Relaxed structures: TaSe2

Shear strain was applied to TaSe2 between [1-100] and [0001]. The strain is the decrease of the right angle between them, in hundredths of a radian. Only the atoms relaxed in the strained cells.

TaSe2 (P-6m2), relaxed in r2SCAN+D3(BJ) (VASP):
{"group": "P-6m2", "cell": {"a": 3.451, "c": 25.69}, "sites": [["Se", "2g", 0, 0, 0.4354], ["Se", "2h", "1/3", "2/3", 0.0646], ["Se", "2i", "2/3", "1/3", 0.1845], ["Se", "2i", "2/3", "1/3", 0.3137], ["Ta", "1a", 0, 0, 0], ["Ta", "1d", "1/3", "2/3", 0.5], ["Ta", "2g", 0, 0, 0.2489]]}

TaSe2 (P-6m2), relaxed in rev-vdW-DF2 (VASP):
{"group": "P-6m2", "cell": {"a": 3.449, "c": 25.561}, "sites": [["Se", "2g", 0, 0, 0.4341], ["Se", "2h", "1/3", "2/3", 0.0658], ["Se", "2i", "2/3", "1/3", 0.1827], ["Se", "2i", "2/3", "1/3", 0.3143], ["Ta", "1a", 0, 0, 0], ["Ta", "1d", "1/3", "2/3", 0.5], ["Ta", "2g", 0, 0, 0.2483]]}

TaSe2 (P-6m2), +1.8% shear strain between [1-100] and [0001], relaxed in r2SCAN+D3(BJ) (VASP):
{"group": "Cm", "cell": {"a": 5.978, "b": 3.451, "c": 25.696, "beta": 91.03}, "sites": [["Se", "2a", 0.003, 0, 0.5646], ["Se", "2a", 0.1634, 0.5, 0.9354], ["Se", "2a", 0.1725, 0.5, 0.0646], ["Se", "2a", 0.3277, 0, 0.6863], ["Se", "2a", 0.3301, 0, 0.1845], ["Se", "2a", 0.3368, 0, 0.8155], ["Se", "2a", 0.3392, 0, 0.3137], ["Se", "2a", 0.4939, 0.5, 0.4354], ["Ta", "2a", 0.0013, 0, 0], ["Ta", "2a", 0.0013, 0, 0.249], ["Ta", "2a", 0.1651, 0.5, 0.5], ["Ta", "2a", 0.4989, 0.5, 0.7511]]}

TaSe2 (P-6m2), +1.8% shear strain between [1-100] and [0001], relaxed in rev-vdW-DF2 (VASP):
{"group": "Cm", "cell": {"a": 5.974, "b": 3.449, "c": 25.564, "beta": 91.03}, "sites": [["Se", "2a", 0.0036, 0, 0.5659], ["Se", "2a", 0.163, 0.5, 0.9342], ["Se", "2a", 0.1721, 0.5, 0.0658], ["Se", "2a", 0.3278, 0, 0.6856], ["Se", "2a", 0.3298, 0, 0.1828], ["Se", "2a", 0.3368, 0, 0.8172], ["Se", "2a", 0.339, 0, 0.3144], ["Se", "2a", 0.4945, 0.5, 0.4341], ["Ta", "2a", 0.0009, 0, 0], ["Ta", "2a", 0.0011, 0, 0.2484], ["Ta", "2a", 0.1657, 0.5, 0.5], ["Ta", "2a", 0.499, 0.5, 0.7516]]}

TaSe2 (P-6m2), +3.6% shear strain between [1-100] and [0001], relaxed in r2SCAN+D3(BJ) (VASP):
{"group": "Cm", "cell": {"a": 5.979, "b": 3.451, "c": 25.699, "beta": 92.06}, "sites": [["Se", "2a", 0.1749, 0.5, 0.9349], ["Se", "2a", 0.1947, 0.5, 0.0641], ["Se", "2a", 0.3047, 0, 0.6868], ["Se", "2a", 0.3245, 0, 0.816], ["Se", "2a", 0.3772, 0, 0.1832], ["Se", "2a", 0.3969, 0, 0.3124], ["Se", "2a", 0.4372, 0.5, 0.4367], ["Se", "2a", 0.4567, 0.5, 0.5659], ["Ta", "2a", 0.0181, 0, 0.9995], ["Ta", "2a", 0.0537, 0, 0.2477], ["Ta", "2a", 0.1136, 0.5, 0.5013], ["Ta", "2a", 0.4813, 0.5, 0.7515]]}

TaSe2 (P-6m2), +3.6% shear strain between [1-100] and [0001], relaxed in rev-vdW-DF2 (VASP):
{"group": "Cm", "cell": {"a": 5.975, "b": 3.449, "c": 25.567, "beta": 92.06}, "sites": [["Se", "2a", 0.1713, 0.5, 0.9336], ["Se", "2a", 0.191, 0.5, 0.0653], ["Se", "2a", 0.3075, 0, 0.6862], ["Se", "2a", 0.3271, 0, 0.8178], ["Se", "2a", 0.3661, 0, 0.1814], ["Se", "2a", 0.3855, 0, 0.3131], ["Se", "2a", 0.4497, 0.5, 0.4354], ["Se", "2a", 0.4686, 0.5, 0.5672], ["Ta", "2a", 0.0145, 0, 0.9994], ["Ta", "2a", 0.0424, 0, 0.2471], ["Ta", "2a", 0.1257, 0.5, 0.5013], ["Ta", "2a", 0.4839, 0.5, 0.7522]]}

TaSe2 (P-6m2), +5.4% shear strain between [1-100] and [0001], relaxed in r2SCAN+D3(BJ) (VASP):
{"group": "Cm", "cell": {"a": 5.98, "b": 3.451, "c": 25.704, "beta": 93.09}, "sites": [["Se", "2a", 0.1937, 0.5, 0.9353], ["Se", "2a", 0.2247, 0.5, 0.0646], ["Se", "2a", 0.2765, 0, 0.6862], ["Se", "2a", 0.3075, 0, 0.8155], ["Se", "2a", 0.3614, 0.5, 0.4354], ["Se", "2a", 0.3924, 0.5, 0.5647], ["Se", "2a", 0.4397, 0, 0.1844], ["Se", "2a", 0.4708, 0, 0.3137], ["Ta", "2a", 0.0425, 0, 0.9999], ["Ta", "2a", 0.0435, 0.5, 0.5001], ["Ta", "2a", 0.122, 0, 0.249], ["Ta", "2a", 0.4587, 0.5, 0.751]]}

TaSe2 (P-6m2), +5.4% shear strain between [1-100] and [0001], relaxed in rev-vdW-DF2 (VASP):
{"group": "Cm", "cell": {"a": 5.976, "b": 3.449, "c": 25.572, "beta": 93.09}, "sites": [["Se", "2a", 0.1934, 0.5, 0.934], ["Se", "2a", 0.225, 0.5, 0.0657], ["Se", "2a", 0.2795, 0, 0.6856], ["Se", "2a", 0.311, 0, 0.8173], ["Se", "2a", 0.3599, 0.5, 0.4342], ["Se", "2a", 0.3914, 0.5, 0.566], ["Se", "2a", 0.4373, 0, 0.1827], ["Se", "2a", 0.469, 0, 0.3144], ["Ta", "2a", 0.0423, 0.5, 0.5002], ["Ta", "2a", 0.0425, 0, 0.9999], ["Ta", "2a", 0.1199, 0, 0.2484], ["Ta", "2a", 0.462, 0.5, 0.7516]]}
